Crystal record: KNiCrF6 (Imma)

The starting structure is Materials Project mp-1223481.

Method
VASP relaxed the atoms and the lattice in PBE+U, with PBE PAW potentials (F, K_sv, Cr_pv, Ni_pv), a 520 eV cutoff, Gaussian smearing of 0.05 eV, U = 3.7 eV on Cr d, U = 6.2 eV on Ni d and 4×4×4 k-points along the computed cell's own vectors. r2SCAN was run once at that geometry, with no U, from the same starting spins. Its potential for Cr has the 3p shell in the core. The spins are collinear and spin–orbit coupling is left out, so no moment has an orbital part. An atom's moment is the part within a sphere round it, so the atoms' moments needn't add up to the cell's. In a test, such moments on V to Ni lay typically 0.2 to 0.4 μB from measured ordered moments. In a test, a search of spin orders like the one below ended with antiparallel spins for three in four known antiferromagnets, and with parallel ones for seven in eight ferromagnets.

Computing times, on virtual CPUs of a shared Intel Xeon server
Method | k-points | Work | Runs | Total CPU time
PBE+U (VASP) | 4×4×4 | 1 cell of 18 atoms, relaxed | 6 | 4.5 h
r2SCAN (VASP) | 4×4×4 | 1 cell of 18 atoms, fixed geometry | 1 | 1.9 h
A total includes any relaxation, mostly from another method's geometry, and further runs for band edges, spin states, other properties or references, whose cells and meshes can differ.

A machine-learned potential finds that the relaxed structure, once disturbed, distorts and gains about 6 meV per atom or more. The PBE+U formation energy is against the pure elements, each relaxed by the same method but with no U on Cr or Ni. It includes the fitted corrections of Wang et al. (2021) that the Materials Project uses: −0.462 eV for each F, −1.999 eV for each Cr and −2.541 eV for each Ni. In a test on known compounds, such values lay typically 0.05 eV per atom from measured enthalpies, and over 0.18 in one case of ten. It doesn't show whether the crystal is stable against other compounds.

Structure
The crystal is orthorhombic (Imma). Its 18-atom cell in POSCAR format:
KNiCrF6
1.0
-3.6139 3.6855 5.198
3.6139 -3.6855 5.198
3.6139 3.6855 -5.198
F K Cr Ni
12 2 2 2
Direct
0.3137 0.5637 0.75
0.9216 0.1716 0.75
0.3305 0.1824 0.7582
0.9242 0.5723 0.7418
0.3305 0.5723 0.1481
0.9242 0.1824 0.3519
0.6863 0.4363 0.25
0.0784 0.8284 0.25
0.6695 0.8176 0.2418
0.0758 0.4277 0.2582
0.6695 0.4277 0.8519
0.0758 0.8176 0.6481
0.3439 0.0939 0.25
0.6561 0.9061 0.75
0 0.5 0.5
0.5 0.5 0
0 0.5 0
0 0 0.5

Spin moments in μB, in the same order of atoms:
PBE+U: 0.00 0.00 −0.02 0.02 0.02 −0.02 0.00 0.00 −0.02 0.02 0.02 −0.02 0.00 0.00 2.90 −2.90 1.84 −1.84
r2SCAN: 0.00 0.00 −0.04 0.04 0.02 −0.02 0.00 0.00 −0.04 0.04 0.02 −0.02 0.00 0.00 2.86 −2.86 1.76 −1.76

Results
Property | Method and value
Net spin moment of the 18-atom cell | PBE+U gives 0.00 μB, r2SCAN gives 0.00 μB
Formation energy | PBE+U gives −2.852 eV/atom
Volume | PBE+U gives 15.38 Å³ per atom

In PBE+U the state given has antiparallel spins that cancel, and a gap at the computed k-points. Its spins started with sizes of 4 μB on Cr and 3 μB on Ni. The crystal was first relaxed from a start with parallel spins, and two other patterns of signs were then tried at that geometry. The lower lay 2 meV per atom of Cr or Ni below the first state, so it was relaxed in its turn and is the one given. The first had parallel spins, with a net moment of 10.00 μB for this cell. So small a difference leaves the true order open. The relaxation kept the symmetry of the atoms and their starting spins. Any distortions of under 0.02 Å were then averaged out.